Relaxed structures: Fe3Al

In Fe3Al, every Al atom was replaced by Si, Ga, Rh or Sn. Each began in the structure of Fe3Al, and the atoms and the lattice relaxed within its symmetry.

Fe3Rh (Fm-3m), held on the lattice of Fe3Al, spin-polarized, relaxed in PBEsol (VASP):
{"group": "Fm-3m", "cell": {"a": 5.662}, "sites": [["Fe", "4b", 0, 0, 0.5], ["Fe", "8c", 0.25, 0.25, 0.25], ["Rh", "4a", 0, 0, 0]]}
